Relaxed structures: Sb4S2SeTe3

In Sb4S2SeTe3, one Se atom in 4 was replaced by Cl or Br. All runs used one cell of 40 atoms, in which the atoms and the lattice relaxed.

Sb4S2SeTe3 (P1), relaxed in rVV10 (our DFT code):
40
Lattice="-0.8602 8.3945 7.2669 -0.8686 -8.401 7.2735 9.8561 -6.2934 -0.0849" pbc="T T T"
S 6.308 -4.187 0.671
Sb 1.644 -2.095 1.38
Sb 7.596 -6.305 1.987
Te 3.329 -4.202 2.813
Te 3.331 -0.003 2.811
Te 9.322 -8.393 3.545
Te 9.324 -4.194 3.544
S 5.871 -6.305 4.444
S 5.873 -2.106 4.442
Sb 1.482 -4.202 5.117
Sb 1.484 -0.003 5.115
Sb 1.486 4.196 5.114
Sb 6.99 -8.381 5.748
Sb 6.992 -4.182 5.746
Sb 6.994 0.017 5.745
Te 3.041 -2.099 6.549
Te 3.043 2.1 6.547
Te 3.039 -6.298 6.55
Se 8.79 -10.505 7.231
Se 8.792 -6.306 7.229
Se 8.794 -2.107 7.228
Se 8.796 2.092 7.226
S 5.441 -8.389 7.943
S 5.443 -4.19 7.941
S 5.445 0.008 7.94
Sb 0.779 -2.098 8.65
Sb 0.782 2.101 8.648
Sb 0.777 -6.297 8.651
Sb 6.729 -10.507 9.258
Sb 6.732 -6.308 9.257
Sb 6.734 -2.109 9.255
Te 2.465 -4.205 10.083
Te 2.467 -0.006 10.082
Te 8.458 -8.396 10.816
Te 8.46 -4.197 10.814
S 5.006 -6.308 11.714
S 5.009 -2.109 11.712
Sb 0.62 -0.007 12.385
Sb 6.128 -4.185 13.017
Te 2.177 -2.103 13.819

Sb4S2SeTe3 (P1), relaxed in r2SCAN+D3(BJ) (our DFT code):
40
Lattice="-0.8398 8.1797 7.0987 -0.8803 -8.2504 7.1756 9.9289 -6.1373 -0.0409" pbc="T T T"
S 6.457 -4.033 0.661
Sb 1.565 -2.027 1.367
Sb 7.739 -6.243 1.964
Te 3.244 -4.116 2.774
Te 3.254 -0.008 2.755
Te 9.42 -8.194 3.531
Te 9.43 -4.087 3.511
S 5.981 -6.224 4.44
S 5.991 -2.116 4.421
Sb 1.476 -4.132 5.042
Sb 1.486 -0.025 5.023
Sb 1.496 4.083 5.004
Sb 7.084 0.061 5.649
Sb 7.064 -8.154 5.687
Sb 7.074 -4.047 5.668
Te 2.997 -2.049 6.449
Te 3.007 2.058 6.429
Te 2.987 -6.157 6.468
Se 8.876 -2.114 7.142
Se 8.887 1.993 7.123
Se 8.856 -10.329 7.181
Se 8.866 -6.222 7.161
S 5.587 -8.176 7.817
S 5.597 -4.068 7.798
S 5.607 0.04 7.779
Sb 0.695 -6.17 8.524
Sb 0.705 -2.063 8.505
Sb 0.715 2.045 8.485
Sb 6.869 -10.386 9.121
Sb 6.879 -6.279 9.101
Sb 6.889 -2.171 9.082
Te 2.384 -4.151 9.911
Te 2.394 -0.043 9.892
Te 8.57 -4.122 10.649
Te 8.56 -8.23 10.668
S 5.121 -6.259 11.577
S 5.131 -2.152 11.558
Sb 0.626 -0.06 12.16
Sb 6.214 -4.082 12.805
Te 2.137 -2.084 13.586

Sb4S2SeTe3 (P1), relaxed in SCAN+rVV10 (VASP):
40
Lattice="-0.843 8.2568 7.0693 -0.8458 -8.2575 7.0697 9.864 -6.1913 -0.0569" pbc="T T T"
S 6.352 -4.076 0.704
Sb 1.622 -2.044 1.321
Sb 7.578 -6.244 2.042
Te 3.263 -4.139 2.718
Te 3.263 -0.01 2.718
Te 9.358 -8.258 3.479
Te 9.358 -4.129 3.478
S 5.99 -6.249 4.291
S 5.991 -2.121 4.291
Sb 1.405 -4.145 4.973
Sb 1.406 -0.016 4.973
Sb 1.407 4.112 4.973
Sb 7.117 -8.16 5.665
Sb 7.118 -4.032 5.665
Sb 7.119 0.097 5.665
Te 3.008 -6.19 6.337
Te 3.008 -2.062 6.337
Te 3.009 2.067 6.337
Se 8.844 -10.352 7.011
Se 8.845 -6.223 7.011
Se 8.846 -2.094 7.011
Se 8.847 2.034 7.011
S 5.506 -8.205 7.773
S 5.507 -4.077 7.773
S 5.508 0.052 7.773
Sb 0.776 -6.172 8.39
Sb 0.777 -2.044 8.39
Sb 0.778 2.085 8.39
Sb 6.733 -10.373 9.112
Sb 6.734 -6.245 9.112
Sb 6.735 -2.116 9.112
Te 2.418 -4.139 9.788
Te 2.419 -0.011 9.787
Te 8.513 -8.258 10.548
Te 8.514 -4.13 10.548
S 5.146 -6.249 11.361
S 5.146 -2.121 11.361
Sb 0.562 -0.016 12.043
Sb 6.274 -4.032 12.735
Te 2.164 -2.062 13.406

Sb4S2SeTe3 (P1), relaxed in HSE06+D3(BJ) (VASP):
40
Lattice="-0.8287 8.0523 6.9183 -0.8241 -8.0588 6.9264 9.5544 -6.0444 -0.065" pbc="T T T"
S 6.087 -4.024 0.679
Sb 1.581 -2.009 1.292
Sb 7.337 -6.054 1.949
Te 3.225 -4.029 2.669
Te 3.224 -0.001 2.667
Te 9.059 -8.059 3.405
Te 9.058 -4.031 3.403
S 5.718 -6.061 4.192
S 5.716 -2.033 4.19
Sb 1.422 -4.032 4.9
Sb 1.421 -0.004 4.898
Sb 1.42 4.024 4.896
Sb 6.825 -8.045 5.506
Sb 6.824 -4.017 5.504
Sb 6.823 0.011 5.502
Te 3.005 -6.04 6.24
Te 3.004 -2.012 6.238
Te 3.003 2.015 6.236
Se 8.528 -10.083 6.861
Se 8.527 -6.056 6.859
Se 8.526 -2.028 6.857
Se 8.525 2 6.855
S 5.262 -8.055 7.603
S 5.261 -4.028 7.601
S 5.259 0 7.599
Sb 0.756 -6.04 8.216
Sb 0.755 -2.012 8.214
Sb 0.754 2.015 8.212
Sb 6.511 -10.085 8.873
Sb 6.51 -6.057 8.871
Sb 6.509 -2.03 8.869
Te 2.398 -4.032 9.591
Te 2.397 -0.005 9.589
Te 8.233 -8.062 10.327
Te 8.232 -4.034 10.325
S 4.891 -6.065 11.114
S 4.89 -2.037 11.112
Sb 0.595 -0.007 11.821
Sb 5.997 -4.02 12.427
Te 2.178 -2.016 13.16

Sb4S2SeTe3 (P1), relaxed in LDA (CP2K):
40
Lattice="-0.8359 8.1914 7.0414 -0.8468 -8.189 7.0373 9.4807 -6.1362 -0.0994" pbc="T T T"
S 5.981 -4.088 0.658
Sb 1.628 -2.046 1.318
Sb 7.23 -6.133 1.962
Te 3.247 -4.098 2.726
Te 3.25 -0.003 2.727
Te 8.954 -8.184 3.41
Te 8.957 -4.089 3.411
S 5.618 -6.138 4.234
S 5.621 -2.043 4.235
Sb 1.382 -4.094 4.966
Sb 1.385 0.001 4.967
Sb 1.388 4.096 4.968
Sb 6.777 -8.176 5.581
Sb 6.78 -4.081 5.582
Sb 6.783 0.014 5.583
Te 2.979 -6.142 6.317
Te 2.982 -2.047 6.318
Te 2.985 2.048 6.319
Se 8.444 -10.233 6.942
Se 8.447 -6.138 6.943
Se 8.45 -2.043 6.944
Se 8.453 2.052 6.945
S 5.137 -8.182 7.696
S 5.14 -4.087 7.697
S 5.142 0.008 7.698
Sb 0.784 -6.14 8.357
Sb 0.787 -2.045 8.358
Sb 0.79 2.05 8.359
Sb 6.386 -10.227 9
Sb 6.389 -6.131 9.001
Sb 6.391 -2.036 9.002
Te 2.406 -4.097 9.765
Te 2.408 -0.002 9.766
Te 8.113 -8.183 10.449
Te 8.115 -4.088 10.451
S 4.777 -6.137 11.273
S 4.78 -2.042 11.274
Sb 0.543 0.002 12.006
Sb 5.939 -4.08 12.621
Te 2.141 -2.046 13.357

Cl substituting for Se in Sb4S2SeTe3 (P1), 1 in 4, relaxed in rVV10 (our DFT code):
40
Lattice="-0.8602 8.4597 7.2794 -0.8832 -8.4908 7.313 9.8718 -6.3427 -0.0827" pbc="T T T"
S 6.301 -4.156 0.652
Sb 1.749 -2.133 1.43
Sb 7.521 -6.305 2.271
Te 3.327 -4.213 2.786
Te 3.33 -0.015 2.833
Te 9.322 -8.484 3.549
Te 9.359 -4.201 3.492
S 5.931 -6.237 4.261
S 5.885 -2.113 4.553
Sb 1.305 -0.017 5.148
Sb 1.533 -4.226 5.152
Sb 1.546 4.234 5.159
Sb 7.07 -4.216 5.806
Sb 7.068 -8.636 5.897
Sb 6.993 -0.183 5.85
Te 3.099 -6.366 6.512
Te 3.016 2.072 6.536
Te 2.959 -2.093 6.568
Se 8.708 -10.537 7.236
Se 8.945 -6.346 7.186
Se 8.724 -2.104 7.206
Cl 8.911 2.106 7.193
S 5.458 -4.186 7.925
S 5.444 -8.564 7.965
S 5.425 -0.133 7.958
Sb 0.989 -6.356 8.724
Sb 0.702 -2.108 8.664
Sb 0.778 2.045 8.652
Sb 6.654 -2.153 9.214
Sb 6.643 -10.593 9.252
Sb 6.679 -6.33 9.557
Te 2.462 -4.213 10.083
Te 2.415 -0.043 10.1
Te 8.473 -4.238 10.834
Te 8.437 -8.479 10.878
S 5.034 -6.252 11.605
S 5.019 -2.211 11.845
Sb 0.584 -0.027 12.398
Sb 6.101 -4.228 13.07
Te 2.168 -2.134 13.847

Cl substituting for Se in Sb4S2SeTe3 (P1), 1 in 4, relaxed in r2SCAN+D3(BJ) (our DFT code):
40
Lattice="-0.8002 8.3422 7.0035 -0.9324 -8.5318 7.2074 9.9588 -6.2496 0.0063" pbc="T T T"
S 6.469 -4.046 0.674
Sb 1.666 -2.128 1.425
Sb 7.714 -6.226 2.37
Te 3.25 -4.159 2.732
Te 3.271 -0.042 2.727
Te 9.503 -4.176 3.452
Te 9.404 -8.405 3.611
S 6.068 -6.044 4.208
S 6.032 -2.253 4.559
Sb 1.55 4.193 4.916
Sb 1.253 -0.045 5.009
Sb 1.577 -4.218 5.067
Sb 7.212 -4.234 5.692
Sb 7.058 -0.332 5.767
Sb 7.054 -8.761 5.895
Te 2.957 2.024 6.318
Te 3.068 -6.369 6.369
Te 2.916 -2.101 6.421
Cl 9.04 2.025 7.026
Se 8.851 -2.092 7.071
Se -0.782 -0.057 7.105
Se 8.723 -10.456 7.183
S 5.658 -4.184 7.796
S 5.583 -0.316 7.805
S 5.496 -8.721 7.868
Sb 0.739 1.987 8.341
Sb 0.999 -6.434 8.522
Sb 0.646 -2.102 8.468
Sb 6.846 -2.203 8.98
Sb 6.704 -10.626 9.069
Sb 6.85 -6.226 9.461
Te 2.374 -4.307 9.843
Te 2.334 -0.17 9.868
Te 8.636 -4.257 10.643
Te 8.547 -8.454 10.74
S 5.182 -6.086 11.304
S 5.18 -2.325 11.624
Sb 0.499 -0.172 12.051
Sb 6.264 -4.303 12.793
Te 2.078 -2.293 13.484

Cl substituting for Se in Sb4S2SeTe3 (P1), 1 in 4, relaxed in HSE06+D3(BJ) (VASP):
40
Lattice="-0.8148 8.1243 6.9099 -0.8509 -8.1916 6.9836 9.5278 -6.0969 -0.051" pbc="T T T"
S 6.048 -4.032 0.749
Sb 1.66 -2.052 1.333
Sb 7.203 -5.952 2.102
Te 3.176 -4.046 2.677
Te 3.263 -0.029 2.713
Te 9.065 -4.06 3.35
Te 9.014 -8.171 3.431
S 5.702 -5.943 4.089
S 5.693 -2.076 4.315
Sb 1.344 -4.054 4.916
Sb 1.303 -0.027 4.904
Sb 1.432 4.076 4.884
Sb 6.887 -4.118 5.534
Sb 6.736 -0.196 5.593
Sb 6.873 -8.32 5.658
Te 3.065 -6.121 6.191
Te 2.976 1.984 6.213
Te 2.882 -2.067 6.262
Cl 8.545 2.014 6.844
Se 8.43 -10.152 6.925
Se 8.593 -6.153 6.873
Se 8.476 -2.03 6.88
S 5.267 -4.104 7.607
S 5.194 -0.212 7.627
S 5.226 -8.281 7.658
Sb 0.779 1.995 8.19
Sb 1.019 -6.136 8.272
Sb 0.657 -2.048 8.264
Sb 6.43 -10.165 8.942
Sb 6.46 -2.071 8.85
Sb 6.433 -6.071 9.014
Te 2.404 -4.06 9.619
Te 2.364 -0.067 9.622
Te 8.168 -8.175 10.447
Te 8.204 -4.141 10.355
S 4.824 -5.985 11.024
S 4.872 -2.161 11.242
Sb 0.606 -0.045 11.84
Sb 5.932 -4.134 12.406
Te 2.161 -2.128 13.197

Cl substituting for Se in Sb4S2SeTe3 (P1), 1 in 4, relaxed in LDA (CP2K):
40
Lattice="-0.7948 8.1917 6.9691 -0.9015 -8.3494 7.1394 9.3888 -6.1394 -0.0503" pbc="T T T"
S 5.885 -4.048 0.695
Sb 1.729 -2.087 1.368
Sb 7.036 -6.178 2.131
Te 3.207 -4.15 2.762
Te 3.276 -0.025 2.755
Te 8.883 -4.103 3.413
Te 8.842 -8.257 3.472
S 5.55 -6.179 4.193
S 5.559 -2.011 4.32
Sb 1.383 4.102 4.921
Sb 1.323 -4.154 5.004
Sb 1.31 -0.037 4.962
Sb 6.674 -0.099 5.582
Sb 6.744 -8.34 5.726
Sb 6.773 -4.138 5.651
Te 2.898 -2.104 6.347
Te 2.941 2.008 6.293
Te 2.961 -6.23 6.351
Cl 8.446 2.045 6.922
Se 8.386 -6.23 6.983
Se 8.346 -2.11 6.963
Se 8.295 -10.337 7.053
S 5.084 -4.162 7.723
S 5.061 -0.1 7.728
S 5.061 -8.321 7.784
Sb 0.77 1.969 8.336
Sb 0.722 -2.138 8.384
Sb 0.88 -6.261 8.455
Sb 6.318 -2.143 9.005
Sb 6.269 -10.371 9.091
Sb 6.264 -6.245 9.133
Te 2.371 -4.215 9.819
Te 2.37 -0.112 9.782
Te 8.024 -4.196 10.503
Te 7.986 -8.313 10.568
S 4.654 -6.238 11.287
S 4.713 -2.223 11.378
Sb 0.549 -0.108 12.003
Sb 5.795 -4.191 12.648
Te 2.121 -2.199 13.381

Br substituting for Se in Sb4S2SeTe3 (P1), 1 in 4, relaxed in rVV10 (our DFT code):
40
Lattice="-0.8601 8.4734 7.3034 -0.8764 -8.5018 7.3346 9.8898 -6.3559 -0.0772" pbc="T T T"
S 6.315 -4.134 0.623
Sb 1.826 -2.159 1.458
Sb 7.526 -6.353 2.338
Te 3.377 -4.257 2.815
Te 3.35 -0.014 2.862
Te 9.36 -4.219 3.521
Te 9.349 -8.5 3.558
S 5.939 -6.305 4.336
S 5.876 -2.189 4.589
Sb 1.568 -4.244 5.178
Sb 1.292 -0.015 5.171
Sb 1.536 4.246 5.165
Sb 7.083 -4.217 5.849
Sb 7.088 -8.623 5.906
Sb 6.974 -0.241 5.867
Te 3.016 2.082 6.54
Te 3.104 -6.381 6.551
Te 2.953 -2.097 6.597
Se 8.995 -6.353 7.219
Se 8.719 -2.103 7.223
Br 8.92 2.11 7.208
Se 8.738 -10.563 7.262
S 5.466 -8.587 7.971
S 5.471 -4.187 7.987
S 5.438 -0.144 7.993
Sb 0.686 -2.11 8.69
Sb 0.803 2.043 8.678
Sb 1.024 -6.346 8.777
Sb 6.666 -10.621 9.232
Sb 6.668 -2.158 9.258
Sb 6.698 -6.317 9.605
Te 2.475 -4.186 10.134
Te 2.434 -0.045 10.101
Te 8.457 -8.487 10.922
Te 8.502 -4.239 10.868
S 5.044 -6.214 11.625
S 5.024 -2.142 11.854
Sb 0.604 -0.035 12.406
Sb 6.088 -4.187 13.079
Te 2.182 -2.134 13.872

Br substituting for Se in Sb4S2SeTe3 (P1), 1 in 4, relaxed in r2SCAN+D3(BJ) (our DFT code):
40
Lattice="-0.8045 8.3672 7.042 -0.9058 -8.5258 7.2134 10.0068 -6.275 0.0131" pbc="T T T"
S 6.49 -4.045 0.641
Sb 1.756 -2.151 1.44
Sb 7.742 -6.293 2.438
Te 3.314 -4.197 2.756
Te 3.31 -0.045 2.752
Te 9.504 -4.205 3.491
Te 9.47 -8.43 3.622
S 6.119 -6.125 4.299
S 6.048 -2.354 4.634
Sb 1.483 4.23 4.913
Sb 1.268 -0.02 5.04
Sb 1.627 -4.223 5.088
Sb 7.312 -4.266 5.723
Sb 7.066 -0.401 5.791
Sb 7.143 -8.726 5.905
Te 2.955 2.041 6.326
Te 3.099 -6.367 6.395
Te 2.941 -2.092 6.433
Se 8.901 -2.11 7.098
Se -0.744 -0.038 7.138
Br 9.064 2.04 7.05
Se 8.778 -10.477 7.212
S 5.536 -8.734 7.843
S 5.71 -4.213 7.95
S 5.633 -0.343 7.854
Sb 0.777 2.004 8.369
Sb 1.109 -6.4 8.545
Sb 0.668 -2.098 8.498
Sb 6.733 -10.64 9.03
Sb 6.926 -2.177 9.075
Sb 6.827 -6.11 9.454
Te 2.416 -4.254 9.903
Te 2.36 -0.153 9.872
Te 8.7 -4.253 10.686
Te 8.646 -8.464 10.766
S 5.204 -6.026 11.337
S 5.237 -2.223 11.62
Sb 0.491 -0.19 12.041
Sb 6.286 -4.236 12.8
Te 2.098 -2.283 13.496

Br substituting for Se in Sb4S2SeTe3 (P1), 1 in 4, relaxed in SCAN+rVV10 (VASP):
40
Lattice="-0.8144 8.2837 7.045 -0.901 -8.4323 7.2069 9.8428 -6.2172 -0.014" pbc="T T T"
S 6.337 -4.033 0.674
Sb 1.787 -2.134 1.422
Sb 7.509 -6.263 2.341
Te 3.282 -4.213 2.767
Te 3.294 -0.039 2.793
Te 9.355 -4.153 3.489
Te 9.322 -8.369 3.554
S 5.969 -6.236 4.315
S 5.927 -2.178 4.491
Sb 1.45 4.168 4.942
Sb 1.265 -0.033 5.013
Sb 1.473 -4.2 5.06
Sb 6.991 -0.251 5.689
Sb 7.141 -4.191 5.756
Sb 7.098 -8.514 5.85
Te 2.937 2.031 6.346
Te 3.019 -6.312 6.42
Te 2.906 -2.101 6.438
Br 8.898 2.054 7.024
Se 8.939 -6.28 7.094
Se 8.749 -2.106 7.059
Se 8.717 -10.455 7.163
S 5.512 -4.161 7.819
S 5.485 -0.198 7.829
S 5.479 -8.523 7.861
Sb 0.735 1.986 8.401
Sb 0.671 -2.116 8.469
Sb 0.968 -6.312 8.578
Sb 6.668 -10.515 9.111
Sb 6.717 -2.153 9.061
Sb 6.702 -6.244 9.396
Te 2.368 -0.114 9.838
Te 2.401 -4.197 9.897
Te 8.429 -8.404 10.735
Te 8.493 -4.215 10.667
S 5.071 -6.164 11.349
S 5.084 -2.174 11.567
Sb 0.553 -0.123 12.069
Sb 6.129 -4.184 12.775
Te 2.132 -2.211 13.5

Br substituting for Se in Sb4S2SeTe3 (P1), 1 in 4, relaxed in HSE06+D3(BJ) (VASP):
40
Lattice="-0.8081 8.1061 6.9414 -0.8439 -8.1864 7.0303 9.5211 -6.0883 -0.0373" pbc="T T T"
S 6.047 -3.949 0.608
Sb 1.811 -2.079 1.375
Sb 7.23 -6.183 2.227
Te 3.293 -4.112 2.722
Te 3.287 -0.018 2.749
Te 9.032 -8.172 3.441
Te 9.022 -4.066 3.411
S 5.718 -6.176 4.221
S 5.65 -2.134 4.366
Sb 1.289 -0.008 4.932
Sb 1.403 4.063 4.9
Sb 1.49 -4.099 4.996
Sb 6.888 -4.069 5.625
Sb 6.712 -0.239 5.581
Sb 6.875 -8.217 5.67
Te 2.965 1.999 6.228
Te 3.042 -6.141 6.298
Te 2.888 -2.032 6.346
Se 8.618 -6.114 6.931
Se 8.415 -2.039 6.879
Br 8.552 1.978 6.899
Se 8.48 -10.184 6.987
S 5.246 -8.254 7.647
S 5.246 -4.057 7.705
S 5.218 -0.145 7.734
Sb 0.638 -2.053 8.299
Sb 0.776 1.976 8.255
Sb 0.962 -6.111 8.376
Sb 6.427 -10.222 8.86
Sb 6.431 -2.089 8.936
Sb 6.44 -6.039 9.125
Te 2.355 -0.061 9.646
Te 2.382 -4.038 9.696
Te 8.217 -4.089 10.412
Te 8.138 -8.17 10.508
S 4.818 -5.94 11.092
S 4.855 -2.071 11.258
Sb 0.572 -0.078 11.862
Sb 5.884 -4.056 12.482
Te 2.172 -2.091 13.209

Br substituting for Se in Sb4S2SeTe3 (P1), 1 in 4, relaxed in LDA (CP2K):
40
Lattice="-0.8238 8.2131 7.066 -0.8533 -8.2637 7.1213 9.4526 -6.1611 -0.0766" pbc="T T T"
S 5.933 -4.064 0.688
Sb 1.794 -2.101 1.398
Sb 7.074 -6.173 2.151
Te 3.268 -4.153 2.784
Te 3.299 -0.01 2.793
Te 8.92 -8.243 3.445
Te 8.932 -4.108 3.427
S 5.596 -6.179 4.234
S 5.581 -2.064 4.328
Sb 1.363 -4.126 5.024
Sb 1.307 -0.015 4.999
Sb 1.38 4.121 4.983
Sb 6.681 -0.14 5.595
Sb 6.833 -8.287 5.719
Sb 6.83 -4.123 5.682
Te 2.941 2.036 6.342
Te 3.01 -6.178 6.36
Te 2.914 -2.068 6.375
Se 8.385 -10.294 7.038
Se 8.484 -6.192 6.999
Se 8.382 -2.078 6.989
Br 8.484 2.045 6.98
S 5.133 -8.27 7.782
S 5.133 -4.114 7.761
S 5.103 -0.077 7.764
Sb 0.744 -2.074 8.418
Sb 0.786 2.025 8.4
Sb 0.966 -6.157 8.499
Sb 6.36 -2.094 9.034
Sb 6.351 -10.31 9.073
Sb 6.318 -6.184 9.166
Te 2.406 -0.044 9.805
Te 2.433 -4.099 9.868
Te 8.082 -4.142 10.542
Te 8.066 -8.248 10.58
S 4.717 -6.139 11.287
S 4.747 -2.107 11.413
Sb 0.603 -0.036 12.044
Sb 5.83 -4.072 12.667
Te 2.164 -2.102 13.446
